Relaxed structures from a DFT study of SnO2 (P42/mnm) with Ce on 2.08% of the Sn sites (5.7×10²⁰ cm⁻³); periodic array of neutral dopants, at the undoped r2SCAN lattice

They can include metastable forms, forms that only their symmetry keeps from distorting, and reference structures, such as a clean host or a free molecule. Many lattices were held, and may come from another functional.

A doped cell (1 Ce, 96 O and 47 Sn atoms), relaxed in r2SCAN on the undoped crystal's lattice:
144
Lattice="-9.5187 9.5187 0 -9.5187 -9.5187 0 9.5187 0 9.6027" pbc="T T T"
O -7.979 -7.979 0
O -10.943 -6.261 0
O -6.187 -6.187 0
Sn -9.515 -4.768 0
Sn -4.759 -4.759 0
O -12.827 -3.308 0
O -8.059 -3.311 0
O -3.332 -3.332 0
O -10.976 -1.457 0
O -6.207 -1.46 0
O -1.54 -1.54 0
O -15.779 -1.424 0
Sn -14.287 0.004 0
Sn -9.519 0 0
Sn -4.751 -0.004 0
Ce 0 0 0
O -3.258 1.424 0
O -12.83 1.46 0
O -8.062 1.457 0
O -10.978 3.311 0
O -6.211 3.308 0
Sn -9.523 4.768 0
Sn -4.759 4.759 0
O -8.094 6.261 0
Sn -7.102 -7.102 1.619
O -8.589 -5.68 1.608
O -10.45 -3.844 1.594
O -5.683 -3.835 1.609
Sn -11.901 -2.383 1.596
Sn -7.135 -2.384 1.598
Sn -2.417 -2.417 1.619
O -13.363 -0.931 1.594
O -8.59 -0.928 1.587
O -3.839 -0.929 1.608
O -15.199 0.929 1.608
O -10.447 0.928 1.587
O -5.675 0.931 1.594
Sn -11.903 2.384 1.598
Sn -7.136 2.383 1.596
Sn -2.395 2.395 1.623
O -13.354 3.835 1.609
O -8.588 3.844 1.594
O -3.839 3.839 1.596
O -10.448 5.68 1.608
O -5.68 5.68 1.596
Sn -7.124 7.124 1.623
O -0.961 0.961 1.757
O -8.558 8.558 1.757
O -6.207 -6.207 3.223
Sn -9.522 -4.757 3.203
Sn -4.759 -4.759 3.205
O -8.062 -3.308 3.195
O -3.312 -3.312 3.223
O -10.974 -1.456 3.186
O -6.211 -1.457 3.195
O -1.463 -1.463 3.208
Sn -14.275 -0.003 3.203
Sn -9.519 0 3.17
Sn -4.762 0.003 3.203
O -12.827 1.457 3.195
O -8.063 1.456 3.186
O -3.337 1.48 3.219
O 1.463 1.463 3.208
O -10.975 3.308 3.195
O -6.214 3.305 3.198
O -1.48 3.337 3.219
Sn -9.516 4.757 3.203
Sn -4.759 4.759 3.206
O -8.038 6.182 3.219
O -3.305 6.214 3.198
O -6.182 8.038 3.219
Sn 0 0 3.275
Sn -2.385 -7.134 4.792
O -3.837 -5.681 4.8
O -10.435 -3.825 4.802
O -5.681 -3.837 4.8
O -0.917 -3.825 4.8
Sn -11.893 -2.375 4.792
Sn -7.134 -2.385 4.792
Sn -2.375 -2.375 4.811
Sn 2.385 -2.385 4.811
O -13.344 -0.917 4.802
O -8.589 -0.93 4.754
O -3.825 -0.917 4.8
O 0.93 -0.93 4.849
O -10.449 0.93 4.754
O -5.693 0.917 4.802
O -0.93 0.93 4.849
O 3.825 0.917 4.8
Sn -7.144 2.375 4.792
Sn -2.385 2.385 4.811
Sn 2.375 2.375 4.811
O -8.602 3.825 4.802
O -3.837 3.837 4.803
O 0.917 3.825 4.8
O -5.681 5.681 4.803
Sn -9.519 0 6.327
O -3.337 -8.038 6.383
O -6.214 -6.214 6.404
O -1.48 -6.182 6.383
Sn -4.759 -4.759 6.396
Sn -0.003 -4.757 6.4
O -8.038 -3.337 6.383
O -3.305 -3.305 6.404
O 1.457 -3.308 6.408
O -10.982 -1.463 6.395
O -6.182 -1.48 6.383
O -1.456 -1.456 6.416
O 3.308 -1.457 6.408
Sn -4.757 -0.003 6.4
Sn 0 0 6.433
Sn 4.757 0.003 6.4
O -8.055 1.463 6.395
O -3.308 1.457 6.408
O 1.456 1.456 6.416
O -6.207 3.312 6.38
O -1.457 3.308 6.408
Sn -4.759 4.759 6.398
Sn 0.003 4.757 6.4
O -3.312 6.207 6.38
O -0.961 -8.558 7.846
O -8.558 -0.961 7.846
Sn -2.395 -7.124 7.98
O -3.839 -5.68 8.007
O 0.929 -5.68 7.995
O -5.68 -3.839 8.007
O -0.931 -3.844 8.009
O 3.835 -3.835 7.994
Sn -7.124 -2.395 7.98
Sn -2.383 -2.383 8.007
Sn 2.384 -2.384 8.005
O -3.844 -0.931 8.009
O 0.928 -0.928 8.016
O 5.68 -0.929 7.995
O -5.68 0.929 7.995
O -0.928 0.928 8.016
O 3.844 0.931 8.009
Sn -7.102 2.417 7.983
Sn -2.384 2.384 8.005
Sn 2.383 2.383 8.007
O -3.835 3.835 7.994
O 0.931 3.844 8.009
O -0.929 5.68 7.995
Sn -2.417 7.102 7.983
